Relaxed structures: Ca3Hf2ZrAs6

One point defect at a time was put into Ca3Hf2ZrAs6: Ca vacancy (site 1 of 2); Hf vacancy. The perfect cell has 36 atoms. Its lattice was held, and the atoms relaxed.

Ca3Hf2ZrAs6 (C2/m), relaxed in r2SCAN (VASP):
{"group": "C2/m", "cell": {"a": 6.837, "b": 11.844, "c": 7.152, "beta": 108.59}, "sites": [["As", "4i", 0.2386, 0, 0.7238], ["As", "8j", 0.2427, 0.3321, 0.7242], ["Ca", "2a", 0, 0, 0], ["Ca", "4g", 0, 0.3343, 0], ["Hf", "4h", 0, 0.1669, 0.5], ["Zr", "2d", 0, 0.5, 0.5]]}

Ca3Hf2ZrAs6 (C2/m), relaxed in PBEsol (VASP):
{"group": "C2/m", "cell": {"a": 6.752, "b": 11.694, "c": 7.088, "beta": 108.49}, "sites": [["As", "4i", 0.2396, 0, 0.7258], ["As", "8j", 0.2432, 0.3322, 0.7263], ["Ca", "2a", 0, 0, 0], ["Ca", "4g", 0, 0.3343, 0], ["Hf", "4h", 0, 0.1669, 0.5], ["Zr", "2d", 0, 0.5, 0.5]]}

A neutral Ca vacancy (site 1 of 2) in Ca3Hf2ZrAs6 (C2/m), 36-atom cell, relaxed in r2SCAN (VASP):
{"group": "C2/m", "cell": {"a": 13.748, "b": 11.844, "c": 11.361, "beta": 117.09}, "sites": [["As", "4i", 0.0167, 0, 0.7519], ["As", "4i", 0.1537, 0.5, 0.5852], ["As", "4i", 0.1771, 0.5, 0.0821], ["As", "8j", 0.011, 0.3313, 0.7459], ["As", "8j", 0.156, 0.1686, 0.586], ["As", "8j", 0.1782, 0.1648, 0.0773], ["Ca", "4g", 0, 0.3288, 0], ["Ca", "4i", 0.1662, 0.5, 0.3337], ["Ca", "8j", 0.164, 0.1629, 0.3275], ["Hf", "4h", 0, 0.3326, 0.5], ["Hf", "8j", 0.1676, 0.1668, 0.835], ["Zr", "2c", 0, 0, 0.5], ["Zr", "4i", 0.1687, 0.5, 0.8358]]}

A neutral Ca vacancy (site 1 of 2) in Ca3Hf2ZrAs6 (C2/m), 36-atom cell, relaxed in PBEsol (VASP):
{"group": "C2/m", "cell": {"a": 13.632, "b": 11.694, "c": 11.234, "beta": 117.23}, "sites": [["As", "4i", 0.0177, 0, 0.7546], ["As", "4i", 0.1549, 0.5, 0.5853], ["As", "4i", 0.1757, 0.5, 0.0822], ["As", "8j", 0.0105, 0.3311, 0.7465], ["As", "8j", 0.1569, 0.1683, 0.5853], ["As", "8j", 0.1753, 0.1622, 0.0758], ["Ca", "4g", 0, 0.3292, 0], ["Ca", "4i", 0.1659, 0.5, 0.3338], ["Ca", "8j", 0.1638, 0.1628, 0.3275], ["Hf", "4h", 0, 0.3331, 0.5], ["Hf", "8j", 0.1693, 0.168, 0.8346], ["Zr", "2c", 0, 0, 0.5], ["Zr", "4i", 0.1673, 0.5, 0.835]]}

A neutral Hf vacancy in Ca3Hf2ZrAs6 (C2/m), 36-atom cell, relaxed in r2SCAN (VASP):
35
Lattice="-1.1408 -5.9218 -6.7787 -1.1408 5.9218 -6.7787 9.1153 0 -6.781" pbc="T T T"
As 4.591 0.014 -18.479
As 6.814 0.02 -15.429
Ca 4.556 -0.005 -13.559
Ca 1.131 -1.997 -13.48
As 5.699 -2.005 -11.703
As 2.298 0.02 -11.689
As -1.165 1.991 -11.708
As 5.673 1.988 -11.686
As 2.27 3.912 -11.693
As 2.336 -3.932 -11.621
As -1.19 -1.922 -11.641
Hf 6.839 -3.946 -10.171
Hf 3.413 -1.97 -10.162
Zr -0.002 -0.01 -10.168
Zr 6.847 -0.003 -10.177
Hf 3.413 1.976 -10.168
Hf 6.84 3.952 -10.177
Zr 3.406 5.918 -10.162
As 4.58 -3.933 -8.654
As 1.186 -1.922 -8.696
As 7.917 1.99 -8.718
As 7.982 -2.009 -8.646
As 4.521 0.014 -8.638
As 1.162 1.991 -8.629
As 4.553 3.916 -8.636
Ca -1.135 -1.997 -6.857
Ca 2.251 -3.959 -6.837
Ca 5.697 -1.958 -6.78
Ca 5.697 1.96 -6.78
Ca 2.271 0.038 -6.7
Ca -1.114 1.963 -6.721
As -0.022 -0.068 -4.859
Hf 1.139 -1.975 -3.39
As 2.299 -0.068 -1.92
Ca 0.007 0.038 -0.08

A neutral Hf vacancy in Ca3Hf2ZrAs6 (C2/m), 36-atom cell, relaxed in PBEsol (VASP):
35
Lattice="-1.1279 -5.8468 -6.7221 -1.1279 5.8468 -6.7221 9.0006 0 -6.7224" pbc="T T T"
As 4.533 0.013 -18.34
Hf 5.615 -1.941 -16.804
Hf 5.624 1.951 -16.803
As 6.73 0.021 -15.283
Ca 1.108 -1.955 -13.382
Ca 4.497 -0.001 -13.444
As 5.632 -1.978 -11.621
As 2.263 0.021 -11.606
As -1.154 1.964 -11.627
As 5.605 1.961 -11.596
As 2.24 3.865 -11.61
As 2.263 -3.885 -11.516
As -1.15 -1.938 -11.514
Hf 3.379 -1.941 -10.085
Zr -0.004 0.01 -10.083
Zr 6.744 -0.009 -10.082
Hf 3.37 1.951 -10.086
Hf -0.004 3.883 -10.083
Zr 3.377 5.838 -10.084
As 1.143 -1.938 -8.652
As 7.858 1.962 -8.651
As 4.516 -3.886 -8.571
As 7.881 -1.982 -8.557
As 4.461 0.013 -8.549
As 1.147 1.964 -8.54
As 4.489 3.869 -8.546
Ca 2.224 -3.908 -6.779
Ca -1.116 -1.955 -6.785
Ca 5.624 -1.937 -6.722
Ca 2.234 0.021 -6.658
Ca -1.103 1.938 -6.666
Ca 5.624 1.935 -6.722
As 0 -0.024 -4.788
As 2.248 -0.024 -1.934
Ca 0.014 0.021 -0.064
